Relaxed structures: NbRu2Al

In NbRu2Al, every Nb atom was replaced by Mo or W. Each began in the structure of NbRu2Al, and the atoms and the lattice relaxed within its symmetry.

MoRu2Al (Fm-3m), relaxed in AM05 (SIESTA):
{"group": "Fm-3m", "cell": {"a": 6.061}, "sites": [["Al", "4a", 0, 0, 0], ["Mo", "4b", 0, 0, 0.5], ["Ru", "8c", 0.25, 0.25, 0.25]]}

WRu2Al (Fm-3m), held on the lattice of NbRu2Al, relaxed in PBEsol (VASP):
{"group": "Fm-3m", "cell": {"a": 6.123}, "sites": [["Al", "4a", 0, 0, 0], ["Ru", "8c", 0.25, 0.25, 0.25], ["W", "4b", 0, 0, 0.5]]}
